Crystal record: Zr3Ag3Cd2 (Pmm2)

This crystal was derived from Zr3Ag3Hg2 (Pmm2; itself made from Ag3Sn by substitution) by replacing Hg by Cd.

The DFT code relaxed the cell in PBEsol, with the DFT code's soft PAW datasets, plane waves to 420 eV, Gaussian smearing of 0.1 eV. A copy was also relaxed with the machine-learned potential PET-OMat-S.

Computing times, on virtual CPUs of a shared Intel Xeon (Granite Rapids) server
Method | k-points | One run
PBEsol | 7×6×7 | 3.7 min on 1 CPU
PET-OMat-S | n/a | under 1 s on 1 CPU
One run is the wall time to compute the 8-atom cell from scratch, at fixed geometry with those k-points, plus any analysis of its bands, orbitals and charges, which differs between methods.

A machine-learned potential finds that this structure, once disturbed, distorts and gains at least 19 meV per atom. The density of states is a broadened average over interpolated bands, and can be 20% or more from the value at the Fermi level itself.

The crystal is orthorhombic (Pmm2). Its primitive cell in JSON:
{"lattice_angstrom": [[4.9859, 0.0, 0.0], [0.0, 5.8671, 0.0], [0.0, 0.0, 5.3228]], "species": ["Zr", "Zr", "Zr", "Ag", "Ag", "Ag", "Cd", "Cd"], "fractional": [[0.5, 0.0, 0.6532], [0.5, 0.2451, 0.1579], [0.5, 0.7549, 0.1579], [0.0, 0.5, 0.3525], [0.0, 0.2565, 0.8411], [0.0, 0.7435, 0.8411], [0.0, 0.0, 0.335], [0.5, 0.5, 0.6614]]}

Property | Method and value
Formation energy (eV/atom) | PBEsol gives 0.008, PET-OMat-S gives 0.044
Volume per atom (Å³) | PBEsol gives 19.46, PET-OMat-S gives 20.67
Density of states at E_F (states/eV per atom) | PBEsol gives 0.66

It has no band gap in PBEsol, and the states at the Fermi level are mainly Zr d.

At 0 K, PET-OMat-S finds it unstable, with imaginary vibration at the zone centre (down to 56i cm⁻¹).